Hexagonal Ti4GaSiC2 from first principles

The starting structure is a calculated one from the Open Quantum Materials Database.

Method
Our DFT code relaxed the cell in r2SCAN, with our DFT code's soft PAW datasets, plane waves to 500 eV, Gaussian smearing of 0.1 eV. A copy was also relaxed with PBEsol (our DFT code).

Computing times, on virtual CPUs of a shared Intel Xeon server
Method | k-points | One run
r2SCAN (our DFT code) | 14×14×3 | 66 s on 1 CPU
PBEsol (our DFT code) | 14×14×3 | 36 s on 1 CPU
mBEEF (VASP) | 14×14×3 | not given
rSCAN (GPAW) | 14×14×3 | not given
HSE06 (our DFT code) | 11×11×3 | 2 min on 4 CPUs
HISS (our DFT code) | 11×11×3 | 75 s on 4 CPUs
PBEsol+DMFT (w2dynamics) | 18×18×4 | not given
One run is the wall time to compute the 8-atom cell from scratch, at fixed geometry with those k-points, plus any analysis of its bands, orbitals and charges, which differs between methods. DMFT's k-points and times are for primitive cells, which can have fewer atoms, and one run covers its bands and all the iterations of its loop.

The formation energy's elemental references include diamond-cubic C. The resistivity is only the part that phonons cause in a perfect, ordered crystal, by the Boltzmann equation with harmonic phonons and no thermal expansion. In tests, half of 74 compounds measured 1.1 to 2 times r2SCAN's value, or 1.2 to 2.1 times PBEsol's, in part from their defects. A quarter measured more, carbides often several times as much, and a few about a third less than was computed. The mean over directions is the inverse of the mean conductivity, and is near a polycrystal's value.

Properties
Method | Formation energy (eV/atom) | Volume per atom (Å³) | Resistivity from phonons at 300 K (mean over directions), in μΩ cm | Bulk modulus (GPa)
r2SCAN | −0.894 | 13.23 | 20.4 | n/a
PBEsol | −0.869 | 12.96 | 18.9 | 163

It has no band gap in r2SCAN, and the states at the Fermi level are mainly Ti d. It has none in HSE06 or HISS either. Dynamical mean-field theory (PBEsol+DMFT in w2dynamics; U = 3.7 eV and J = 0.57 eV on Ti d) describes the paramagnet at 600 K. Such results depend on U and J. The paramagnet is a Fermi liquid. It has a mass enhancement of 1.1 and no large unscreened d moment.

Stability
At 0 K, r2SCAN finds no imaginary vibration in a supercell of 400 atoms.

Structure
The crystal is hexagonal (P-6m2). Its primitive cell in extended XYZ format, in Å:
8
Lattice="3.059 0 0 -1.5295 2.6492 0 0 0 13.0605" pbc="T T T"
C 1.529 0.883 3.323
C 1.529 0.883 9.738
Si 0 1.766 6.53
Ti 0 0 4.501
Ti 0 0 8.559
Ti 0 1.766 2.189
Ti 0 1.766 10.872
Ga 0 0 0